Relaxed structures: SbGaSe2Te

Biaxial strain was applied to a sheet of SbGaSe2Te in its plane. Positive strain is tensile. Only the atoms relaxed in the strained cells.

A sheet of SbGaSe2Te, -0.5% biaxial strain in its plane, relaxed in PBEsol (GPAW):
5
Lattice="3.8909 0 0 -1.9455 3.3696 0 0 0 19.615" pbc="T T F"
Se 0 2.246 6.515
Ga 1.945 1.123 7.702
Se 0 0 9.395
Sb 0 2.246 11.267
Te 1.945 1.123 13.114

A sheet of SbGaSe2Te, +0.5% biaxial strain in its plane, relaxed in PBEsol (GPAW):
5
Lattice="3.93 0 0 -1.965 3.4035 0 0 0 19.615" pbc="T T F"
Se 0 2.269 6.546
Ga 1.965 1.134 7.717
Se 0 0 9.402
Sb 0 2.269 11.249
Te 1.965 1.134 13.078

A sheet of SbGaSe2Te, +1% biaxial strain in its plane, relaxed in PBEsol (GPAW):
5
Lattice="3.9496 0 0 -1.9748 3.4204 0 0 0 19.615" pbc="T T F"
Se 0 2.28 6.562
Ga 1.975 1.14 7.724
Se 0 0 9.406
Sb 0 2.28 11.241
Te 1.975 1.14 13.059
